Relaxed structures: Ba2AuP

In Ba2AuP, every Ba atom was replaced by Ca or Sr. Each began in the structure of Ba2AuP, and the atoms and the lattice relaxed within its symmetry.

Ba2AuP (R3m), relaxed in HSE06 (our DFT code):
{"group": "R3m", "cell": {"a": 4.645, "c": 24.144}, "sites": [["Au", "3a", 0, 0, 0.5705], ["Ba", "3a", 0, 0, 0.0011], ["Ba", "3a", 0, 0, 0.8081], ["P", "3a", 0, 0, 0.4052]]}

Ba2AuP (R3m), relaxed in PBEsol (our DFT code):
{"group": "R3m", "cell": {"a": 4.553, "c": 23.231}, "sites": [["Au", "3a", 0, 0, 0.5696], ["Ba", "3a", 0, 0, 0.8115], ["Ba", "3a", 0, 0, 0.9981], ["P", "3a", 0, 0, 0.4056]]}

Ba2AuP (R3m), relaxed in N12 (VASP):
{"group": "R3m", "cell": {"a": 4.573, "c": 23.776}, "sites": [["Au", "3a", 0, 0, 0.5702], ["Ba", "3a", 0, 0, 0.0005], ["Ba", "3a", 0, 0, 0.809], ["P", "3a", 0, 0, 0.4053]]}

Ba2AuP (R3m), relaxed in r2SCAN+D4 (VASP):
{"group": "R3m", "cell": {"a": 4.61, "c": 23.679}, "sites": [["Au", "3a", 0, 0, 0.5705], ["Ba", "3a", 0, 0, 0.8103], ["Ba", "3a", 0, 0, 0.9989], ["P", "3a", 0, 0, 0.4052]]}

Ba2AuP (R3m), relaxed in LC-ωPBE+SOC (our DFT code):
{"group": "R3m", "cell": {"a": 4.644, "c": 24.173}, "sites": [["Au", "3a", 0, 0, 0.4296], ["Ba", "3a", 0, 0, 0.193], ["Ba", "3a", 0, 0, 0.9979], ["P", "3a", 0, 0, 0.5947]]}

Ba2AuP (R3m), relaxed in WC (SIESTA):
{"group": "R3m", "cell": {"a": 4.513, "c": 23.194}, "sites": [["Au", "3a", 0, 0, 0.5694], ["Ba", "3a", 0, 0, 0.8121], ["Ba", "3a", 0, 0, 0.9974], ["P", "3a", 0, 0, 0.406]]}

Ca2AuP (R3m), relaxed in HSE06 (our DFT code):
{"group": "R3m", "cell": {"a": 4.228, "c": 21.37}, "sites": [["Au", "3a", 0, 0, 0.5702], ["Ca", "3a", 0, 0, 0.0041], ["Ca", "3a", 0, 0, 0.8048], ["P", "3a", 0, 0, 0.4058]]}

Ca2AuP (R3m), relaxed in PBEsol (our DFT code):
{"group": "R3m", "cell": {"a": 4.173, "c": 20.641}, "sites": [["Au", "3a", 0, 0, 0.4306], ["Ca", "3a", 0, 0, 0.1926], ["Ca", "3a", 0, 0, 0.998], ["P", "3a", 0, 0, 0.5938]]}

Ca2AuP (R3m), relaxed in N12 (VASP):
{"group": "R3m", "cell": {"a": 4.138, "c": 21.045}, "sites": [["Au", "3a", 0, 0, 0.5699], ["Ca", "3a", 0, 0, 0.0038], ["Ca", "3a", 0, 0, 0.8056], ["P", "3a", 0, 0, 0.4056]]}

Ca2AuP (R3m), relaxed in r2SCAN+D4 (VASP):
{"group": "R3m", "cell": {"a": 4.202, "c": 20.985}, "sites": [["Au", "3a", 0, 0, 0.4296], ["Ca", "3a", 0, 0, 0.1933], ["Ca", "3a", 0, 0, 0.9977], ["P", "3a", 0, 0, 0.5944]]}

Ca2AuP (R3m), relaxed in LC-ωPBE+SOC (our DFT code):
{"group": "R3m", "cell": {"a": 4.22, "c": 21.372}, "sites": [["Au", "3a", 0, 0, 0.5688], ["Ca", "3a", 0, 0, 0.0052], ["Ca", "3a", 0, 0, 0.8041], ["P", "3a", 0, 0, 0.4068]]}

Ca2AuP (R3m), relaxed in WC (SIESTA):
{"group": "R3m", "cell": {"a": 4.137, "c": 20.762}, "sites": [["Au", "3a", 0, 0, 0.57], ["Ca", "3a", 0, 0, 0.0015], ["Ca", "3a", 0, 0, 0.8075], ["P", "3a", 0, 0, 0.4059]]}

Sr2AuP (R3m), relaxed in HSE06 (our DFT code):
{"group": "R3m", "cell": {"a": 4.45, "c": 22.723}, "sites": [["Au", "3a", 0, 0, 0.4296], ["P", "3a", 0, 0, 0.5945], ["Sr", "3a", 0, 0, 0.194], ["Sr", "3a", 0, 0, 0.9971]]}

Sr2AuP (R3m), relaxed in PBEsol (our DFT code):
{"group": "R3m", "cell": {"a": 4.384, "c": 21.951}, "sites": [["Au", "3a", 0, 0, 0.4304], ["P", "3a", 0, 0, 0.5941], ["Sr", "3a", 0, 0, 0.1911], ["Sr", "3a", 0, 0, 0.9995]]}

Sr2AuP (R3m), relaxed in N12 (VASP):
{"group": "R3m", "cell": {"a": 4.373, "c": 22.396}, "sites": [["Au", "3a", 0, 0, 0.5703], ["P", "3a", 0, 0, 0.4054], ["Sr", "3a", 0, 0, 0.0024], ["Sr", "3a", 0, 0, 0.8068]]}

Sr2AuP (R3m), relaxed in r2SCAN+D4 (VASP):
{"group": "R3m", "cell": {"a": 4.425, "c": 22.326}, "sites": [["Au", "3a", 0, 0, 0.5705], ["P", "3a", 0, 0, 0.4054], ["Sr", "3a", 0, 0, 0.0011], ["Sr", "3a", 0, 0, 0.8079]]}

Sr2AuP (R3m), relaxed in LC-ωPBE+SOC (our DFT code):
{"group": "R3m", "cell": {"a": 4.441, "c": 22.743}, "sites": [["Au", "3a", 0, 0, 0.4301], ["P", "3a", 0, 0, 0.5941], ["Sr", "3a", 0, 0, 0.1948], ["Sr", "3a", 0, 0, 0.996]]}

Sr2AuP (R3m), relaxed in WC (SIESTA):
{"group": "R3m", "cell": {"a": 4.346, "c": 21.997}, "sites": [["Au", "3a", 0, 0, 0.5695], ["P", "3a", 0, 0, 0.4061], ["Sr", "3a", 0, 0, 0.8094], ["Sr", "3a", 0, 0, 0.9999]]}

Sr2AuP (R3m), held on the lattice of Ba2AuP, relaxed in HSE06 (our DFT code):
{"group": "R3m", "cell": {"a": 4.645, "c": 24.149}, "sites": [["Au", "3a", 0, 0, 0.4273], ["P", "3a", 0, 0, 0.595], ["Sr", "3a", 0, 0, 0.1988], ["Sr", "3a", 0, 0, 0.994]]}

Sr2AuP (R3m), held on the lattice of Ba2AuP, relaxed in PBEsol (our DFT code):
{"group": "R3m", "cell": {"a": 4.553, "c": 23.231}, "sites": [["Au", "3a", 0, 0, 0.5701], ["P", "3a", 0, 0, 0.4057], ["Sr", "3a", 0, 0, 0.0037], ["Sr", "3a", 0, 0, 0.8053]]}

Sr2AuP (R3m), held on the lattice of Ba2AuP, relaxed in N12 (VASP):
{"group": "R3m", "cell": {"a": 4.572, "c": 23.775}, "sites": [["Au", "3a", 0, 0, 0.4282], ["P", "3a", 0, 0, 0.595], ["Sr", "3a", 0, 0, 0.1976], ["Sr", "3a", 0, 0, 0.9943]]}

Sr2AuP (R3m), held on the lattice of Ba2AuP, relaxed in r2SCAN+D4 (VASP):
{"group": "R3m", "cell": {"a": 4.61, "c": 23.679}, "sites": [["Au", "3a", 0, 0, 0.4282], ["P", "3a", 0, 0, 0.5949], ["Sr", "3a", 0, 0, 0.1961], ["Sr", "3a", 0, 0, 0.9959]]}

Sr2AuP (R3m), held on the lattice of Ba2AuP, relaxed in LC-ωPBE+SOC (our DFT code):
{"group": "R3m", "cell": {"a": 4.644, "c": 24.175}, "sites": [["Au", "3a", 0, 0, 0.5729], ["P", "3a", 0, 0, 0.4051], ["Sr", "3a", 0, 0, 0.0069], ["Sr", "3a", 0, 0, 0.8]]}

Sr2AuP (R3m), held on the lattice of Ba2AuP, relaxed in WC (SIESTA):
{"group": "R3m", "cell": {"a": 4.512, "c": 23.197}, "sites": [["Au", "3a", 0, 0, 0.5692], ["P", "3a", 0, 0, 0.4063], ["Sr", "3a", 0, 0, 0.0028], ["Sr", "3a", 0, 0, 0.8066]]}
